Trigonal BaMgIn2Ga2 from first principles

This crystal was derived from SrMgGa4 (P6/mmm) by replacing Sr by Ba, then replacing 50% of the Ga by In in an ordered pattern.

Structure relaxed by r2SCAN in the program VASP. Also run on that structure: the hybrid HSE06 (VASP). Relaxed separately: PBEsol (GPAW) and the machine-learned potential MACE-MPA-0.

Computing times, on virtual CPUs of a shared Intel Xeon server
Method | k-points | One run
r2SCAN (VASP) | 10×10×5 | not given
r2SCAN (GPAW) | 10×10×5 | 2.8 min on 8 CPUs
PBEsol (GPAW) | 10×10×5 | 3.2 min on 2 CPUs
TPSS (VASP) | 10×10×5 | not given
HSE06 (VASP) | 8×8×4 | not given
HSE12s (VASP) | 8×8×4 | not given
MACE-MPA-0 | n/a | under 1 s on 1 CPU
One run is the wall time to compute the 6-atom cell from scratch, at fixed geometry with those k-points, plus any analysis of its bands, orbitals and charges, which differs between methods. HSE06 (VASP) takes its exact exchange from every second k-point along each axis.

HSE06 tends to make a metal's bands too wide and its moments too large, so a GGA is often nearer to measurement. The density of states is a broadened average over interpolated bands, and can be 20% or more from the value at the Fermi level itself.

Property | Method and value
Formation energy (eV/atom) | r2SCAN gives −0.353, PBEsol gives −0.326, MACE-MPA-0 gives −0.302
Volume per atom (Å³) | r2SCAN gives 26.14, PBEsol gives 25.24, MACE-MPA-0 gives 26.50
Density of states within 0.4 eV of E_F (states/eV per atom) | r2SCAN gives 0.46, HSE06 gives 0.41, PBEsol gives 0.49

It has no band gap in r2SCAN. It has none in HSE06 or HSE12s either. SOGGA11 in the program VASP disagrees on the volume per atom, giving 28.60 Å³.

At 0 K, MACE-MPA-0 finds almost no stiffness against one strain.

The crystal is trigonal (P-3m1). Its primitive cell in fractional coordinates:
a, b, c = 4.837, 4.837, 7.739 Å; α, β, γ = 90°, 90°, 120°
Mg 0 0 0.5
In 0.3333 0.6667 0.3113
In 0.6667 0.3333 0.6887
Ga 0.6667 0.3333 0.3032
Ga 0.3333 0.6667 0.6968
Ba 0 0 0